Sr2FeSO6 (Fm-3m)

The starting structure is that of Sr2CuTeO6 (I4/m), with Cu replaced by Fe and Te replaced by S.

We optimised the atoms and lattice with plane-wave PBEsol in VASP, keeping the symmetry. For comparison we relaxed it with the machine-learned potential PET-OMat-S.

Computing times, on virtual CPUs of a shared server
Method | k-points | One run
PBEsol (VASP) | 8×8×8 | 4.1 min on 2 CPUs
PET-OMat-S | n/a | under 1 s on 1 CPU
One run is the wall time to compute the 10-atom cell from scratch, at fixed geometry with those k-points, plus any analysis of its bands, orbitals and charges, which differs between methods.

The density of states is a broadened average over interpolated bands, and can be 20% or more from the value at the Fermi level itself. PBEsol often misses the gap of magnetic compounds like this one. The formation energy's elemental references include the S8 molecule. The spins were started parallel, and another order may lie lower.

data_Sr2FeSO6
_symmetry_space_group_name_H-M 'Fm-3m'
_symmetry_Int_Tables_number 225
_cell_length_a 7.563
_cell_length_b 7.563
_cell_length_c 7.563
_cell_angle_alpha 90
_cell_angle_beta 90
_cell_angle_gamma 90
loop_
_atom_site_label
_atom_site_fract_x
_atom_site_fract_y
_atom_site_fract_z
O1 0 0 0.2715
S1 0 0 0.5
Fe1 0 0 0
Sr1 0.25 0.25 0.25

At 0 K, PET-OMat-S finds no imaginary vibration in a supercell of 80 atoms.

Property | Method and value
Formation energy (eV/atom) | PBEsol gives −1.890
Spin moment per atom (μB) | PBEsol gives 0.41
Volume per atom (Å³) | PBEsol gives 10.82, PET-OMat-S gives 11.28
Bulk modulus (GPa) | PET-OMat-S gives 136
Density of states at E_F (states/eV per atom) | PBEsol gives 0.44

It has no band gap in PBEsol, and the states at the Fermi level are mainly Fe d.